Computed properties of NbPt4Se8Te2 (P3m1)

This crystal was built from VPt4Se8Te2 (P3m1; itself made from PtSe2 by substitution) by replacing V by Nb.

How was it computed?
rVV10: plane-wave DFT (our DFT code), gave the structure
HSE06+D3(BJ): hybrid DFT (VASP), at the rVV10 geometry
r2SCAN+D3(BJ): meta-GGA DFT (our DFT code), relaxed for itself

Computing times, on virtual CPUs of a shared AMD EPYC server
Method | k-points | One run
rVV10 (our DFT code) | 10×10×1 | 61 s on 1 CPU
r2SCAN+D3(BJ) (our DFT code) | 10×10×1 | 2.5 min on 1 CPU
HSE06+D3(BJ) (VASP) | 10×10×1 | not given
PBEsol+DMFT (w2dynamics) | 10×10×1 | not given
One run is the wall time to compute the 15-atom cell from scratch, at fixed geometry with those k-points, plus any analysis of its bands, orbitals and charges, which differs between methods. HSE06+D3(BJ) (VASP) takes its exact exchange from every second k-point along each axis. DMFT's k-points and times are for primitive cells, which can have fewer atoms, and one run covers its bands and all the iterations of its loop.

HSE06+D3(BJ) tends to make a metal's bands too wide and its moments too large, so a GGA is often nearer to measurement. The density of states is a broadened average over interpolated bands, and can be 20% or more from the value at the Fermi level itself. The geometry comes from the rVV10 functional, which tends to make lattice constants too large, by up to about 3%.

Where are the atoms?
The crystal is trigonal (P3m1). Its primitive cell in extended XYZ format, in Å:
15
Lattice="3.8218 0 0 -1.9109 3.3098 0 0 0 27.6107" pbc="T T T"
Nb 0 0 0.223
Se 1.911 1.103 4.479
Se 0 2.207 1.742
Se 1.911 1.103 9.654
Se 0 2.207 7.114
Se 0 2.207 12.299
Se 1.911 1.103 20.446
Se 0 2.207 17.98
Se 0 2.207 23.084
Te 1.911 1.103 15.105
Te 1.911 1.103 25.99
Pt 0 0 5.801
Pt 0 0 10.979
Pt 0 0 16.616
Pt 0 0 21.763

What does the calculation predict?
Property | Method and value
Formation energy (eV/atom) | rVV10 gives −0.372, r2SCAN+D3(BJ) gives −0.476
Volume per atom (Å³) | rVV10 gives 23.28, r2SCAN+D3(BJ) gives 22.44
Bulk modulus (GPa) | rVV10 gives 47, r2SCAN+D3(BJ) gives 42
Density of states within 0.4 eV of E_F (states/eV per atom) | rVV10 gives 0.39, HSE06+D3(BJ) gives 0.26, r2SCAN+D3(BJ) gives 0.31

It has no band gap in rVV10, and the states at the Fermi level are mainly Se p and Nb d. It has none in HSE06+D3(BJ) either. The hybrid HSE06+D3(BJ) in our DFT code has no result, as its electronic state failed the program's own checks. Dynamical mean-field theory (PBEsol+DMFT in w2dynamics; U = 3 eV and J = 0.48 eV on Nb d; a static U of 3 eV on Se p and 2 eV on Te p) describes the paramagnet at 600 K. Such results depend on U and J, and some true Mott insulators stay metals. The paramagnet is a Fermi liquid. It has a mass enhancement of 1.2 and no large unscreened d moment.

What is known of its stability?
At 0 K, rVV10 finds no imaginary vibration at the zone centre.